In3Ga2As5 (P4/mmm)

This crystal was derived from In3Ga2Sb5 (P4/mmm; itself made from InSb by substitution) by replacing Sb by As.

PBEsol: plane-wave DFT (VASP), gave the structure
HSE06: hybrid DFT (VASP), at the PBEsol geometry
r2SCAN: meta-GGA DFT (VASP), relaxed for itself

Computing times, on virtual CPUs of a shared Intel Xeon server
Method | k-points | One run
PBEsol (VASP) | 9×9×2 | 3.6 min on 1 CPU
SCAN+rVV10 (VASP) | 9×9×2 | 16 min on 1 CPU
r2SCAN (VASP) | 9×9×2 | 4.3 min on 2 CPUs
HSE06 (VASP) | 8×8×2 | 9.8 min on 16 CPUs
One run is the wall time to compute the 10-atom cell from scratch, at fixed geometry with those k-points, plus any analysis of its bands, orbitals and charges, which differs between methods. HSE06 (VASP) takes its exact exchange from every second k-point along each axis.

An atom moved by 1.0 Å as the cell relaxed, so its bonds may not be those that it was built with. A machine-learned potential finds that this structure, once disturbed, distorts and gains at least 52 meV per atom. In a related crystal, the density of states at E_F still moved on a denser k-mesh. HSE06 tends to make a metal's bands too wide and its moments too large, so a GGA is often nearer to measurement. The density of states is a broadened average over interpolated bands, and can be 20% or more from the value at the Fermi level itself.

The crystal is tetragonal (P4/mmm). Its primitive cell in fractional coordinates:
a, b, c = 3.655, 3.655, 17.095 Å; α, β, γ = 90°, 90°, 90°
Ga 0 0 0.2528
Ga 0 0 0.7472
In 0 0 0
In 0 0 0.4118
In 0 0 0.5882
As 0.5 0.5 0.084
As 0.5 0.5 0.225
As 0.5 0.5 0.5
As 0.5 0.5 0.775
As 0.5 0.5 0.916

Method | Formation energy (eV/atom) | Volume per atom (Å³) | Density of states at E_F (states/eV per atom)
PBEsol | 0.076 | 22.83 | 0.39
HSE06 | n/a | n/a | 0.29
r2SCAN | 0.043 | 23.29 | 0.34

It has no band gap in PBEsol. It has none in HSE06 either. The machine-learned potential PET-OMAD-S has no result, as it relaxes the parent to another structure.

In PBEsol it is unstable against its elements.